Relaxed structures: LiAlO2

In strained LiAlO2, one Al atom in 7 was replaced by Si or Pb. All runs used one cell of 28 atoms, in which the atoms and the lattice normal to the strained plane relaxed.

Si substituting for Al in LiAlO2 (R-3m), under -0.75% of biaxial strain in the (0001) plane ({111} on the underlying cubic axes), 1 in 7, relaxed in PBEsol (VASP):
{"group": "R-3", "cell": {"a": 7.361, "c": 14.343}, "sites": [["Al", "18f", 0.0458, 0.2362, 0.667], ["Li", "3b", 0, 0, 0.5], ["Li", "18f", 0.0519, 0.2388, 0.166], ["O", "6c", 0, 0, 0.2609], ["O", "18f", 0.0457, 0.2371, 0.4051], ["O", "18f", 0.0487, 0.2432, 0.9269], ["Si", "3a", 0, 0, 0]]}

Pb substituting for Al in LiAlO2 (R-3m), under -0.75% of biaxial strain in the (0001) plane ({111} on the underlying cubic axes), 1 in 7, spin-polarized, relaxed in PBEsol (VASP):
{"group": "R-3", "cell": {"a": 7.361, "c": 14.64}, "sites": [["Al", "18f", 0.0405, 0.2303, 0.6679], ["Li", "3b", 0, 0, 0.5], ["Li", "18f", 0.0656, 0.2466, 0.168], ["O", "6c", 0, 0, 0.2616], ["O", "18f", 0.039, 0.2339, 0.4039], ["O", "18f", 0.0535, 0.2755, 0.9205], ["Pb", "3a", 0, 0, 0]]}
